Crystal record: Rb2Mg5Sn3 (I4/mmm)

This crystal was derived from K2Mg5Sn3 (I4/mmm) by replacing K by Rb.

VASP relaxed the cell in PBEsol, with PBE PAW potentials (Mg, Rb_sv, Sn_d), a 450 eV cutoff, Gaussian smearing of 0.1 eV. A copy was also relaxed with the machine-learned potential PET-OMAD-S.

Computing times, on virtual CPUs of a shared server
Method | k-points | One run
PBEsol (VASP) | 6×6×6 | 3.7 min on 2 CPUs
rSCAN (VASP) | 6×6×6 | 13 min on 2 CPUs
PET-OMAD-S | n/a | under 1 s on 1 CPU
One run is the wall time to compute the 10-atom cell from scratch, at fixed geometry with those k-points, plus any analysis of its bands, orbitals and charges, which differs between methods.

The density of states is a broadened average over interpolated bands, and can be 20% or more from the value at the Fermi level itself. In a related crystal, the density of states at E_F still moved on a denser k-mesh.

data_Rb2Mg5Sn3
_symmetry_space_group_name_H-M 'I4/mmm'
_symmetry_Int_Tables_number 139
_cell_length_a 4.992
_cell_length_b 4.992
_cell_length_c 23.695
_cell_angle_alpha 90
_cell_angle_beta 90
_cell_angle_gamma 90
loop_
_atom_site_label
_atom_site_fract_x
_atom_site_fract_y
_atom_site_fract_z
Mg1 0 0.5 0.0767
Mg2 0 0 0.5
Rb1 0 0 0.1976
Sn1 0 0 0
Sn2 0 0 0.3627

Formation energy (eV/atom): PBEsol gives −0.242, PET-OMAD-S gives −0.232
Volume per atom (Å³): PBEsol gives 29.53, PET-OMAD-S gives 29.56
Bulk modulus (GPa): PET-OMAD-S gives 21
Density of states at E_F (states/eV per atom): PBEsol gives 0.23

It has no band gap in PBEsol, and the states at the Fermi level are mainly Sn p.

At 0 K, PET-OMAD-S finds it unstable, with imaginary vibration at the zone centre (down to 30i cm⁻¹).